Relaxed structures: MoPd6Al

In MoPd6Al, one Mo atom in 4 was replaced by Ta, W or Pb. All runs used one cell of 32 atoms, in which the atoms and the lattice relaxed.

MoPd6Al (P4/mmm), spin-polarized, relaxed in r2SCAN+rVV10:
{"group": "P4/mmm", "cell": {"a": 3.873, "c": 7.764}, "sites": [["Al", "1b", 0, 0, 0.5], ["Mo", "1a", 0, 0, 0], ["Pd", "1c", 0.5, 0.5, 0], ["Pd", "1d", 0.5, 0.5, 0.5], ["Pd", "4i", 0, 0.5, 0.2491]]}

Ta substituting for Mo in MoPd6Al (P4/mmm), 1 in 4, spin-polarized, relaxed in r2SCAN:
{"group": "I4/mmm", "cell": {"a": 7.79, "c": 15.572}, "sites": [["Al", "4d", 0, 0.5, 0.25], ["Al", "4e", 0, 0, 0.2508], ["Mo", "2b", 0, 0, 0.5], ["Mo", "4c", 0, 0.5, 0], ["Pd", "8f", 0.25, 0.25, 0.25], ["Pd", "8h", 0.2491, 0.2491, 0], ["Pd", "16n", 0, 0.25, 0.1246], ["Pd", "16n", 0, 0.2503, 0.3752], ["Ta", "2a", 0, 0, 0]]}

Ta substituting for Mo in MoPd6Al (P4/mmm), 1 in 4, spin-polarized, relaxed in PBEsol:
{"group": "I4/mmm", "cell": {"a": 7.727, "c": 15.516}, "sites": [["Al", "4d", 0, 0.5, 0.25], ["Al", "4e", 0, 0, 0.2501], ["Mo", "2b", 0, 0, 0.5], ["Mo", "4c", 0, 0.5, 0], ["Pd", "8f", 0.25, 0.25, 0.25], ["Pd", "8h", 0.2497, 0.2497, 0.5], ["Pd", "16n", 0, 0.25, 0.3762], ["Pd", "16n", 0, 0.2508, 0.1239], ["Ta", "2a", 0, 0, 0]]}

Ta substituting for Mo in MoPd6Al (P4/mmm), 1 in 4, spin-polarized, relaxed in r2SCAN+rVV10:
{"group": "I4/mmm", "cell": {"a": 7.759, "c": 15.523}, "sites": [["Al", "4d", 0, 0.5, 0.25], ["Al", "4e", 0, 0, 0.2508], ["Mo", "2b", 0, 0, 0.5], ["Mo", "4c", 0, 0.5, 0], ["Pd", "8f", 0.25, 0.25, 0.25], ["Pd", "8h", 0.2494, 0.2494, 0], ["Pd", "16n", 0, 0.2502, 0.1245], ["Pd", "16n", 0, 0.2503, 0.3752], ["Ta", "2a", 0, 0, 0]]}

W substituting for Mo in MoPd6Al (P4/mmm), 1 in 4, spin-polarized, relaxed in r2SCAN:
{"group": "I4/mmm", "cell": {"a": 7.777, "c": 15.582}, "sites": [["Al", "4d", 0, 0.5, 0.25], ["Al", "4e", 0, 0, 0.2516], ["Mo", "2b", 0, 0, 0.5], ["Mo", "4c", 0, 0.5, 0], ["Pd", "8f", 0.25, 0.25, 0.25], ["Pd", "8h", 0.248, 0.248, 0], ["Pd", "16n", 0, 0.2482, 0.1239], ["Pd", "16n", 0, 0.2505, 0.3755], ["W", "2a", 0, 0, 0]]}

W substituting for Mo in MoPd6Al (P4/mmm), 1 in 4, spin-polarized, relaxed in PBEsol:
{"group": "I4/mmm", "cell": {"a": 7.713, "c": 15.525}, "sites": [["Al", "4d", 0, 0.5, 0.25], ["Al", "4e", 0, 0, 0.2509], ["Mo", "2b", 0, 0, 0.5], ["Mo", "4c", 0, 0.5, 0], ["Pd", "8f", 0.25, 0.25, 0.25], ["Pd", "8h", 0.2491, 0.2491, 0], ["Pd", "16n", 0, 0.2492, 0.1234], ["Pd", "16n", 0, 0.2503, 0.3763], ["W", "2a", 0, 0, 0]]}

W substituting for Mo in MoPd6Al (P4/mmm), 1 in 4, spin-polarized, relaxed in r2SCAN+rVV10:
{"group": "I4/mmm", "cell": {"a": 7.747, "c": 15.527}, "sites": [["Al", "4d", 0, 0.5, 0.25], ["Al", "4e", 0, 0, 0.2515], ["Mo", "2b", 0, 0, 0.5], ["Mo", "4c", 0, 0.5, 0], ["Pd", "8f", 0.25, 0.25, 0.25], ["Pd", "8h", 0.2482, 0.2482, 0], ["Pd", "16n", 0, 0.2483, 0.124], ["Pd", "16n", 0, 0.2505, 0.3754], ["W", "2a", 0, 0, 0]]}

Pb substituting for Mo in MoPd6Al (P4/mmm), 1 in 4, spin-polarized, relaxed in r2SCAN:
{"group": "I4/mmm", "cell": {"a": 7.828, "c": 15.62}, "sites": [["Al", "4d", 0, 0.5, 0.25], ["Al", "4e", 0, 0, 0.2505], ["Mo", "2b", 0, 0, 0.5], ["Mo", "4c", 0, 0.5, 0], ["Pb", "2a", 0, 0, 0], ["Pd", "8f", 0.25, 0.25, 0.25], ["Pd", "8h", 0.244, 0.244, 0.5], ["Pd", "16n", 0, 0.2469, 0.3752], ["Pd", "16n", 0, 0.259, 0.1286]]}

Pb substituting for Mo in MoPd6Al (P4/mmm), 1 in 4, spin-polarized, relaxed in PBEsol:
{"group": "I4/mmm", "cell": {"a": 7.768, "c": 15.534}, "sites": [["Al", "4d", 0, 0.5, 0.25], ["Al", "4e", 0, 0, 0.2494], ["Mo", "2b", 0, 0, 0.5], ["Mo", "4c", 0, 0.5, 0], ["Pb", "2a", 0, 0, 0], ["Pd", "8f", 0.25, 0.25, 0.25], ["Pd", "8h", 0.2438, 0.2438, 0.5], ["Pd", "16n", 0, 0.2477, 0.3761], ["Pd", "16n", 0, 0.2598, 0.1279]]}

Pb substituting for Mo in MoPd6Al (P4/mmm), 1 in 4, spin-polarized, relaxed in r2SCAN+rVV10:
{"group": "I4/mmm", "cell": {"a": 7.797, "c": 15.562}, "sites": [["Al", "4d", 0, 0.5, 0.25], ["Al", "4e", 0, 0, 0.2504], ["Mo", "2b", 0, 0, 0.5], ["Mo", "4c", 0, 0.5, 0], ["Pb", "2a", 0, 0, 0], ["Pd", "8f", 0.25, 0.25, 0.25], ["Pd", "8h", 0.2443, 0.2443, 0.5], ["Pd", "16n", 0, 0.2471, 0.3752], ["Pd", "16n", 0, 0.2586, 0.1284]]}
